Relaxed structures: InAlP2

Films of InAlP2 with (11-20) faces were cut to different thicknesses. Each has the bulk's composition, and bare surfaces. Indices refer to the conventional cell of the ordered crystal (R3m). On the cubic axes of the simpler crystal in which Al and In aren't told apart, (11-20) is of the type {110}. The in-plane lattice was held at the bulk's, and all atoms relaxed.

InAlP2 (R3m), relaxed in PBE (Quantum ESPRESSO):
{"group": "R3m", "cell": {"a": 4.047, "c": 19.866}, "sites": [["Al", "3a", 0, 0, 0.9998], ["In", "3a", 0, 0, 0.5006], ["P", "3a", 0, 0, 0.1191], ["P", "3a", 0, 0, 0.6304]]}

The (11-20) surface of InAlP2 (R3m), 4.0 Å film, relaxed in PBE (Quantum ESPRESSO):
8
Lattice="7.0221 0 0 -2.3321 6.6098 0 0 0 15.0239" pbc="T T F"
P 0.9 4.19 6.183
P 5.767 1.02 6.413
Al -0.965 3.212 7.21
In 1.339 6.451 7.227
In 2.505 3.146 7.797
Al -2.131 6.517 7.814
P 4.601 4.325 8.611
P 2.066 0.885 8.841

The (11-20) surface of InAlP2 (R3m), 6.1 Å film, relaxed in PBE (Quantum ESPRESSO):
12
Lattice="7.0221 0 0 -2.3321 6.6098 0 0 0 17.0479" pbc="T T F"
P 1.075 4.041 6.196
P 5.955 0.903 6.4
In 1.331 6.487 6.764
Al -0.972 3.188 6.943
Al 6.834 0.161 8.524
P 2.091 0.875 8.524
In 2.15 3.428 8.524
P 4.627 4.304 8.524
Al -0.972 3.188 10.105
In 1.331 6.487 10.284
P 5.955 0.903 10.648
P 1.075 4.041 10.852

The (11-20) surface of InAlP2 (R3m), 8.1 Å film, relaxed in PBE (Quantum ESPRESSO):
16
Lattice="7.0221 0 0 -2.3321 6.6098 0 0 0 19.0718" pbc="T T F"
P 1.062 4.046 6.126
P 5.955 0.898 6.447
In 1.362 6.435 6.892
Al -0.912 3.17 7.039
In 2.25 3.371 8.317
Al 6.905 0.1 8.472
P 2.142 0.845 8.603
P 4.674 4.268 8.563
P 5.84 0.963 10.509
P 0.976 4.15 10.468
Al 5.739 3.405 10.6
In 3.417 0.067 10.754
Al -2.078 6.475 12.033
In 2.528 3.131 12.18
P 4.789 4.203 12.625
P 2.228 0.742 12.946
